Relaxed structures: Fe3O4

The amount of Re in Fe3O4 was varied, by putting it in place of one Fe atom (6-fold site) in cells of 28 and 14 atoms. In each cell the atoms and the lattice relaxed.

Fe3O4 (Fd-3m), spin-polarized, relaxed in r2SCAN:
{"group": "Fd-3m", "origin": 2, "cell": {"a": 8.451}, "sites": [["Fe", "8b", 0.125, 0.125, 0.625], ["Fe", "16c", 0, 0, 0], ["O", "32e", 0.0063, 0.0063, 0.2437]]}

Fe3O4 (Fd-3m), spin-polarized, relaxed in HSE06:
{"group": "Fd-3m", "origin": 2, "cell": {"a": 8.456}, "sites": [["Fe", "8a", 0.125, 0.125, 0.125], ["Fe", "16d", 0, 0, 0.5], ["O", "32e", 0.0052, 0.0052, 0.7448]]}

Re substituting for Fe (6-fold site) in Fe3O4 (Fd-3m), 8.33% Re, spin-polarized, relaxed in r2SCAN (doubtful):
{"group": "P2/m", "cell": {"a": 6.01, "b": 5.974, "c": 8.482, "beta": 90.1}, "sites": [["Fe", "1a", 0, 0, 0], ["Fe", "1f", 0, 0.5, 0.5], ["Fe", "1h", 0.5, 0.5, 0.5], ["Fe", "2m", 0.245, 0, 0.6284], ["Fe", "2n", 0.2577, 0.5, 0.8723], ["Fe", "4o", 0.2432, 0.2569, 0.2597], ["O", "2m", 0.0162, 0, 0.2418], ["O", "2m", 0.494, 0, 0.2354], ["O", "2n", 0.0084, 0.5, 0.2496], ["O", "2n", 0.4829, 0.5, 0.2543], ["O", "4o", 0.2511, 0.2624, 0.4978], ["O", "4o", 0.2624, 0.2347, 0.0037], ["Re", "1d", 0.5, 0, 0]]}

Re substituting for Fe (6-fold site) in Fe3O4 (Fd-3m), 8.33% Re, spin-polarized, relaxed in PBEsol (doubtful):
{"group": "P2/m", "cell": {"a": 5.97, "b": 5.951, "c": 8.445, "beta": 90.07}, "sites": [["Fe", "1a", 0, 0, 0], ["Fe", "1f", 0, 0.5, 0.5], ["Fe", "1h", 0.5, 0.5, 0.5], ["Fe", "2m", 0.2398, 0, 0.6293], ["Fe", "2n", 0.2561, 0.5, 0.8705], ["Fe", "4o", 0.2456, 0.2561, 0.2597], ["O", "2m", 0.0206, 0, 0.2359], ["O", "2m", 0.4988, 0, 0.7679], ["O", "2n", 0.0105, 0.5, 0.2504], ["O", "2n", 0.4818, 0.5, 0.2542], ["O", "4o", 0.2506, 0.2606, 0.4976], ["O", "4o", 0.2675, 0.2339, 0.0009], ["Re", "1d", 0.5, 0, 0]]}

Re substituting for Fe (6-fold site) in Fe3O4 (Fd-3m), 16.7% Re, spin-polarized, relaxed in r2SCAN (doubtful):
{"group": "R-3m", "cell": {"a": 5.996, "c": 14.808}, "sites": [["Fe", "6c", 0, 0, 0.1317], ["Fe", "9e", 0, 0.5, 0], ["O", "6c", 0, 0, 0.2593], ["O", "18h", 0.019, 0.5095, 0.2461], ["Re", "3b", 0, 0, 0.5]]}

Re substituting for Fe (6-fold site) in Fe3O4 (Fd-3m), 16.7% Re, spin-polarized, relaxed in PBEsol (doubtful):
{"group": "R-3m", "cell": {"a": 5.957, "c": 14.637}, "sites": [["Fe", "6c", 0, 0, 0.1326], ["Fe", "9e", 0, 0.5, 0], ["O", "6c", 0, 0, 0.2618], ["O", "18h", 0.0183, 0.5092, 0.244], ["Re", "3b", 0, 0, 0.5]]}
